Relaxed structures: CsAgO

One point defect at a time was put into CsAgO: Ag vacancy; Cs vacancy. The perfect cell has 36 atoms. Its lattice was held, and the atoms relaxed.

CsAgO (I4/mmm), relaxed in r2SCAN:
{"group": "I4/mmm", "cell": {"a": 10.26, "c": 6.193}, "sites": [["Ag", "8h", 0.1416, 0.1416, 0.5], ["Cs", "8i", 0, 0.3064, 0], ["O", "8j", 0, 0.2829, 0.5]]}

A neutral Ag vacancy in CsAgO (I4/mmm), 36-atom cell, spin-polarized, relaxed in r2SCAN:
{"group": "Fmm2", "cell": {"a": 14.509, "b": 18.578, "c": 14.509}, "sites": [["Ag", "4a", 0, 0, 0.3676], ["Ag", "8c", 0, 0.1677, 0.8589], ["Ag", "8c", 0, 0.1713, 0.1414], ["Ag", "8d", 0.1517, 0, 0.505], ["Ag", "16e", 0.1418, 0.1683, 0], ["Cs", "8d", 0.1383, 0, 0.1518], ["Cs", "8d", 0.152, 0, 0.8381], ["Cs", "16e", 0.1532, 0.1619, 0.6518], ["Cs", "16e", 0.1542, 0.1667, 0.3455], ["O", "8d", 0.1396, 0, 0.3652], ["O", "8d", 0.1673, 0, 0.6402], ["O", "16e", 0.1411, 0.1703, 0.1413], ["O", "16e", 0.1412, 0.1671, 0.8586]]}

A neutral Ag vacancy in CsAgO (I4/mmm), 36-atom cell, spin-polarized, relaxed in PBEsol:
{"group": "Fmm2", "cell": {"a": 14.327, "b": 18.412, "c": 14.327}, "sites": [["Ag", "4a", 0, 0, 0.3683], ["Ag", "8c", 0, 0.1679, 0.8584], ["Ag", "8c", 0, 0.1718, 0.1416], ["Ag", "8d", 0.1532, 0, 0.5058], ["Ag", "16e", 0.1422, 0.1685, 0.9999], ["Cs", "8d", 0.137, 0, 0.1517], ["Cs", "8d", 0.152, 0, 0.8372], ["Cs", "16e", 0.153, 0.1612, 0.6514], ["Cs", "16e", 0.154, 0.1665, 0.3456], ["O", "8d", 0.1402, 0, 0.3652], ["O", "8d", 0.1695, 0, 0.6418], ["O", "16e", 0.1416, 0.1708, 0.1417], ["O", "16e", 0.1417, 0.1672, 0.858]]}

A neutral Ag vacancy in CsAgO (I4/mmm), 36-atom cell, spin-polarized, relaxed in r2SCAN+D3(BJ):
{"group": "Fmm2", "cell": {"a": 14.384, "b": 18.438, "c": 14.384}, "sites": [["Ag", "4a", 0, 0, 0.3661], ["Ag", "8c", 0, 0.1678, 0.8583], ["Ag", "8c", 0, 0.1712, 0.1423], ["Ag", "8d", 0.1515, 0, 0.5048], ["Ag", "16e", 0.1427, 0.1682, 0.0001], ["Cs", "8d", 0.1383, 0, 0.1512], ["Cs", "8d", 0.151, 0, 0.8388], ["Cs", "16e", 0.1522, 0.1619, 0.6514], ["Cs", "16e", 0.1536, 0.1667, 0.3461], ["O", "8d", 0.1407, 0, 0.3639], ["O", "8d", 0.1658, 0, 0.6412], ["O", "16e", 0.1422, 0.1702, 0.1423], ["O", "16e", 0.1422, 0.1671, 0.8578]]}

A neutral Cs vacancy in CsAgO (I4/mmm), 36-atom cell, spin-polarized, relaxed in r2SCAN:
{"group": "Imm2", "cell": {"a": 10.26, "b": 18.578, "c": 10.26}, "sites": [["Ag", "4c", 0.1386, 0.5, 0.1309], ["Ag", "4c", 0.1388, 0.5, 0.8405], ["Ag", "8e", 0.141, 0.1735, 0.8636], ["Ag", "8e", 0.142, 0.1674, 0.1467], ["Cs", "2a", 0, 0, 0.3185], ["Cs", "4c", 0.2075, 0.5, 0.4844], ["Cs", "4d", 0, 0.3327, 0.3116], ["Cs", "4d", 0, 0.3368, 0.6933], ["Cs", "8e", 0.1889, 0.162, 0.5105], ["O", "2b", 0, 0.5, 0.2746], ["O", "2b", 0, 0.5, 0.6977], ["O", "4c", 0.2279, 0, 0.485], ["O", "4d", 0, 0.1675, 0.2869], ["O", "4d", 0, 0.1803, 0.7248], ["O", "8e", 0.2184, 0.3322, 0.5041]]}

A neutral Cs vacancy in CsAgO (I4/mmm), 36-atom cell, spin-polarized, relaxed in PBEsol:
{"group": "Imm2", "cell": {"a": 10.131, "b": 18.412, "c": 10.131}, "sites": [["Ag", "4c", 0.1391, 0.5, 0.1304], ["Ag", "4c", 0.1394, 0.5, 0.8395], ["Ag", "8e", 0.1415, 0.1738, 0.8636], ["Ag", "8e", 0.1425, 0.1675, 0.1475], ["Cs", "2a", 0, 0, 0.3161], ["Cs", "4c", 0.2085, 0.5, 0.484], ["Cs", "4d", 0, 0.3328, 0.3112], ["Cs", "4d", 0, 0.3371, 0.6945], ["Cs", "8e", 0.1893, 0.1618, 0.5108], ["O", "2b", 0, 0.5, 0.2749], ["O", "2b", 0, 0.5, 0.6959], ["O", "4c", 0.2261, 0, 0.4844], ["O", "4d", 0, 0.1677, 0.2883], ["O", "4d", 0, 0.1807, 0.7242], ["O", "8e", 0.2172, 0.3322, 0.5045]]}

A neutral Cs vacancy in CsAgO (I4/mmm), 36-atom cell, spin-polarized, relaxed in r2SCAN+D3(BJ):
{"group": "Imm2", "cell": {"a": 10.171, "b": 18.438, "c": 10.171}, "sites": [["Ag", "4c", 0.1397, 0, 0.84], ["Ag", "4c", 0.1397, 0, 0.1325], ["Ag", "8e", 0.1419, 0.3274, 0.8626], ["Ag", "8e", 0.1429, 0.3327, 0.1476], ["Cs", "2b", 0, 0.5, 0.318], ["Cs", "4c", 0.2087, 0, 0.4842], ["Cs", "4d", 0, 0.1635, 0.6957], ["Cs", "4d", 0, 0.167, 0.3096], ["Cs", "8e", 0.1908, 0.3378, 0.51], ["O", "2a", 0, 0, 0.277], ["O", "2a", 0, 0, 0.6959], ["O", "4c", 0.226, 0.5, 0.4856], ["O", "4d", 0, 0.3212, 0.7227], ["O", "4d", 0, 0.3324, 0.2886], ["O", "8e", 0.2164, 0.1678, 0.5041]]}
